Relaxed structures: BaSr2P2O8

In BaSr2P2O8, one Sr atom in 4 was replaced by Y or Pb. All runs used one cell of 26 atoms, in which the atoms and the lattice relaxed.

BaSr2P2O8 (R-3m), relaxed in PBE (VASP):
{"group": "R-3m", "cell": {"a": 5.52, "c": 20.502}, "sites": [["Ba", "3a", 0, 0, 0], ["O", "6c", 0, 0, 0.3342], ["O", "18h", 0.0261, 0.513, 0.2306], ["P", "6c", 0, 0, 0.41], ["Sr", "6c", 0, 0, 0.209]]}

Y substituting for Sr in BaSr2P2O8 (R-3m), 1 in 4, spin-polarized, relaxed in PBE (VASP):
26
Lattice="2.9184 4.8489 0.1971 -2.6875 4.7157 -0.0022 0.5694 3.4663 13.693" pbc="T T T"
O -0.07 6.058 0.132
Ba 2.779 4.759 0.213
P -0.228 3.021 1.567
O 1.25 3.349 1.94
O -1.128 4.158 2.159
O 2.333 6.479 2.417
Y -0.064 6.376 2.549
Sr 0.575 9.802 4.586
O 0.63 4.954 4.672
O -0.889 7.414 4.679
O 2.178 7.669 5.145
P 0.592 3.511 5.294
O 0.796 3.615 6.837
Ba 0.507 6.585 6.925
O 0.751 9.953 7.068
P 0.654 9.844 8.608
O -1.004 5.702 9.037
O 2.054 5.858 9.113
O 0.627 8.349 9.051
Sr 0.434 3.401 9.42
Sr 0.546 6.566 11.211
O 1.836 8.949 11.741
O -0.71 8.967 11.658
O 0.561 11.162 11.844
P 0.556 9.666 12.278
O 0.203 6.395 13.72

Pb substituting for Sr in BaSr2P2O8 (R-3m), 1 in 4, relaxed in PBE (VASP):
26
Lattice="2.7683 4.7933 0.0002 -2.7683 4.7933 0.0002 0 3.1962 13.717" pbc="T T T"
O 0 3.195 0
P 0 3.196 1.552
O 0 1.727 2.091
O -1.272 3.932 2.09
O 1.272 3.932 2.09
Pb 0 6.388 2.504
Sr 0 9.586 4.31
O 0 4.664 4.787
O -1.497 7.255 4.787
O 1.497 7.255 4.787
P 0 3.196 5.318
O 0 3.197 6.874
Ba 0 6.391 6.865
O 0 9.587 6.893
P 0 9.587 8.445
O -1.496 5.528 8.982
O 1.496 5.528 8.982
O 0 8.117 8.982
Sr 0 3.196 9.402
Sr 0 6.392 11.135
O -1.274 8.852 11.6
O 1.274 8.852 11.6
O 0 11.058 11.6
P 0 9.587 12.125
Ba 0 3.196 13.702
O 0 9.587 13.684
